Relaxed structures: SnGeO4

One point defect at a time was put into SnGeO4: O vacancy (next to 2 Ge and 1 Sn); Sn-on-Ge antisite; Ge-on-Sn antisite. The perfect cell has 24 atoms. Its lattice was held, and the atoms relaxed.

A neutral O vacancy (next to 2 Ge and 1 Sn) in SnGeO4 (Pnc2), 24-atom cell, relaxed in PBEsol (VASP):
23
Lattice="-5.0161 4.5671 0 5.0161 4.5671 0 0 -4.5671 -5.5505" pbc="T T T"
O 1.682 -1.07 -5.066
O -1.742 1.101 -4.919
O 1.713 3.425 -4.932
O 3.359 1.147 -4.832
Sn 0.003 0.023 -4.649
Sn 0.014 4.538 -4.542
Ge -2.584 2.405 -3.9
Ge 2.498 2.295 -3.616
O 0.936 1.244 -3.365
O -3.983 1.322 -3.374
O -0.999 3.163 -3.387
O -0.948 -1.212 -3.33
O -3.243 3.36 -2.179
O 1.637 3.357 -2.209
O -1.692 5.744 -2.14
Sn -0.103 2.16 -1.802
Sn 0.023 6.885 -1.814
Ge 2.603 4.685 -1.072
Ge -2.507 4.549 -0.916
O 0.959 0.942 -0.584
O -0.952 3.592 -0.628
O 0.963 5.579 -0.631
O 4.074 3.54 -0.541

A neutral Sn-on-Ge antisite in SnGeO4 (Pnc2), 24-atom cell, relaxed in PBEsol (VASP):
24
Lattice="-5.0161 4.5671 0 5.0161 4.5671 0 0 -4.5671 -5.5505" pbc="T T T"
O -1.759 1.125 -4.964
O 1.759 3.442 -4.964
O 1.633 -1.153 -4.906
O 3.383 1.153 -4.906
Sn -0.074 0.013 -4.575
Sn 0.074 4.554 -4.575
Ge -2.502 2.311 -3.689
Ge 2.502 2.256 -3.689
O -0.979 -1.289 -3.352
O -4.037 1.289 -3.352
O 0.949 1.27 -3.402
O -0.949 3.298 -3.402
O -1.652 1.205 -2.295
O 1.652 3.362 -2.295
O -3.286 3.385 -2.172
O -1.73 5.749 -2.172
Sn 0 2.284 -1.843
Sn 0 6.851 -1.841
Ge -2.508 4.567 -0.93
Sn 2.508 4.567 -0.911
O 0.941 0.97 -0.633
O 4.17 3.523 -0.552
O -0.941 3.597 -0.633
O 0.846 5.611 -0.552

A neutral Ge-on-Sn antisite in SnGeO4 (Pnc2), 24-atom cell, relaxed in PBEsol (VASP):
24
Lattice="-5.0161 4.5671 0 5.0161 4.5671 0 0 -4.5671 -5.5505" pbc="T T T"
O 1.701 -1.082 -4.974
O 3.315 1.082 -4.974
O -1.757 1.109 -4.908
O 1.757 3.458 -4.908
Sn -0.006 0.054 -4.621
Sn 0.006 4.513 -4.621
Ge -2.564 2.282 -3.654
Ge 2.564 2.285 -3.654
O -0.87 -1.331 -3.355
O -4.146 1.331 -3.355
O 0.987 1.311 -3.384
O -0.987 3.256 -3.384
O -1.712 1.16 -2.173
O 1.712 3.407 -2.173
O -3.387 3.352 -2.149
O -1.629 5.782 -2.149
Ge 0 6.851 -1.888
Sn 0 2.284 -1.828
Ge -2.508 4.567 -0.901
Ge 2.508 4.567 -0.922
O 4.143 3.502 -0.704
O 0.873 5.632 -0.704
O 0.958 0.98 -0.611
O -0.958 3.587 -0.611
